Crystal record: Ag2AlInCl8 (P-1)

Ag2AlInCl8 was modelled from AgAlCl4 (C2/m; itself made from CdCl2 by substitution) by replacing 50% of the Al by In in an ordered pattern.

Structure relaxed by PBE+D3(BJ) in the program VASP. Also run on that structure: the hybrid HSE06@PBE (GPAW). Relaxed separately: the machine-learned potential PET-OMat-S+D3(BJ).

Computing times, on virtual CPUs of a shared server
Method | k-points | One run
PBE+D3(BJ) (VASP) | 5×4×4 | not given
r2SCAN (VASP) | 5×4×4 | not given
HSE06@PBE (GPAW) | 3×3×2 | 4.5 min on 6 CPUs
PET-OMat-S+D3(BJ) | n/a | under 1 s on 1 CPU
One run is the wall time to compute the 12-atom cell from scratch, at fixed geometry with those k-points, plus any analysis of its bands, orbitals and charges, which differs between methods.

The crystal is triclinic, P-1 (No. 2), with a = 6.144 Å, b = 7.353 Å, c = 7.724 Å, α = 118.4°, β = 92.5°, γ = 107.3°. Its sites are In 1a (0, 0, 0); Al 1c (0, 1/2, 0); Cl 2i (0.248, 0.234, 0.346), 2i (0.233, 0.715, 0.316), 2i (0.755, 0.255, 0.095), 2i (0.241, 0.280, 0.903); Ag 1g (0, 1/2, 1/2), 1b (0, 0, 1/2). Al has 6 Cl at 2.28 to 2.41 Å; In has 6 Cl at 2.48 to 2.60 Å; Ag has 6 Cl at 2.70 to 2.81 Å.

Band gap (eV): PBE+D3(BJ) gives 1.90, HSE06@PBE gives 3.44
Formation energy (eV/atom): PBE+D3(BJ) gives −1.082, PET-OMat-S+D3(BJ) gives −1.246
Volume per atom (Å³): PBE+D3(BJ) gives 23.83, PET-OMat-S+D3(BJ) gives 23.86
Bulk modulus (GPa): PBE+D3(BJ) gives 20, PET-OMat-S+D3(BJ) gives 20
Harmonic-mean electron mass (m_e): PBE+D3(BJ) gives 0.580
Shear modulus (GPa): PBE+D3(BJ) gives 9, PET-OMat-S+D3(BJ) gives 8

In PBE+D3(BJ) the gap is nearly direct in this ordered cell; the valence edge is mainly Ag d and Cl p; the conduction edge is mainly In s and Cl p.

At 0 K, PBE+D3(BJ) finds no imaginary vibration at the zone centre.